Relaxed structures: Bi4SeS

In Bi4SeS, every Bi atom was replaced by As or Sb. Each began in the structure of Bi4SeS, and the atoms and the lattice relaxed within its symmetry.

Sb4SeS (Pc), held on the lattice of Bi4SeS, relaxed in PBEsol (VASP):
{"group": "Pc", "cell": {"a": 7.268, "b": 11.812, "c": 4.11, "beta": 106.27}, "sites": [["S", "2a", 0.6821, 0.1521, 0.8391], ["Sb", "2a", 0.0073, 0.1249, 0.5056], ["Sb", "2a", 0.3242, 0.1334, 0.1615], ["Sb", "2a", 0.6706, 0.3562, 0.8359], ["Sb", "2a", 0.9961, 0.3751, 0.4964], ["Se", "2a", 0.3196, 0.3555, 0.1615]]}
